Relaxed structures: HfN

Biaxial strain was applied to HfN in the (001) plane. Positive strain is tensile. The atoms and the rest of the lattice relaxed, so that the only stress is the imposed one.

HfN (Fm-3m), -0.5% biaxial strain in the (001) plane, relaxed in PBEsol (VASP):
{"group": "I4/mmm", "cell": {"a": 3.159, "c": 4.498}, "sites": [["Hf", "2a", 0, 0, 0], ["N", "2b", 0, 0, 0.5]]}

HfN (Fm-3m), -1% biaxial strain in the (001) plane, relaxed in PBEsol (VASP):
{"group": "I4/mmm", "cell": {"a": 3.143, "c": 4.505}, "sites": [["Hf", "2a", 0, 0, 0], ["N", "2b", 0, 0, 0.5]]}

HfN (Fm-3m), -1.5% biaxial strain in the (001) plane, relaxed in PBEsol (VASP):
{"group": "I4/mmm", "cell": {"a": 3.127, "c": 4.513}, "sites": [["Hf", "2a", 0, 0, 0], ["N", "2b", 0, 0, 0.5]]}

HfN (Fm-3m), -1.5% biaxial strain in the (001) plane, other dimensions held, relaxed in PBEsol (VASP):
{"group": "I4/mmm", "cell": {"a": 3.127, "c": 4.49}, "sites": [["Hf", "2a", 0, 0, 0], ["N", "2b", 0, 0, 0.5]]}
